Ni2CoAgIn2 (Amm2)

This crystal was derived from Ni2AuAgIn2 (Amm2; itself made from NiIn by substitution) by replacing Au by Co.

VASP relaxed the cell in r2SCAN, with PBE PAW potentials (Co, Ni, Ag, In_d), a 500 eV cutoff, Gaussian smearing of 0.1 eV. A copy was also relaxed with PBEsol (VASP).

Computing times, on virtual CPUs of a shared Intel Xeon server
Method | k-points | One run
r2SCAN (VASP) | 9×8×8 | not given
r2SCAN (GPAW) | 9×8×8 | 6.8 min on 8 CPUs
PBEsol (VASP) | 9×8×8 | not given
One run is the wall time to compute the 6-atom cell from scratch, at fixed geometry with those k-points, plus any analysis of its bands, orbitals and charges, which differs between methods.

A machine-learned potential finds that this structure, once disturbed, distorts and gains at least 19 meV per atom. The last r2SCAN run on this cell left a force of 0.08 eV/Å, so it isn't at rest in the electronic state that this run found. r2SCAN tends to overstate a metal's moments. The density of states is a broadened average over interpolated bands, and can be 20% or more from the value at the Fermi level itself. Bulk Ni2CoAgIn2 was computed with parallel spins. At its relaxed geometry under PBEsol, one antiparallel start ends about 70 meV per magnetic atom higher, and no other order was tried. That test may not hold for r2SCAN, which finds much larger moments.

data_Ni2CoAgIn2
_symmetry_space_group_name_H-M 'Amm2'
_symmetry_Int_Tables_number 38
_cell_length_a 4.19
_cell_length_b 5.49
_cell_length_c 9.057
_cell_angle_alpha 90
_cell_angle_beta 90
_cell_angle_gamma 90
loop_
_atom_site_label
_atom_site_fract_x
_atom_site_fract_y
_atom_site_fract_z
Ni1 0 0.2696 0.2472
Ag1 0 0 0.4983
In1 0.5 0 0.2775
In2 0 0 0.9986
Co1 0.5 0 0.7312

At 0 K, the machine-learned potential MACE-MPA-0 finds it unstable against strain. In r2SCAN it is unstable against its elements.

Property | Method and value
Formation energy (eV/atom) | r2SCAN gives 0.105, PBEsol gives 0.147
Spin moment per atom (μB) | r2SCAN gives 0.44, PBEsol gives 0.35
Volume per atom (Å³) | r2SCAN gives 17.36, PBEsol gives 16.82
Density of states at E_F (states/eV per atom) | r2SCAN gives 0.76, PBEsol gives 0.85

It has no band gap in r2SCAN, and the states at the Fermi level are mainly Co d and Ni d. In GPAW, r2SCAN gives a density of states at E_F of 0.39 states/eV per atom.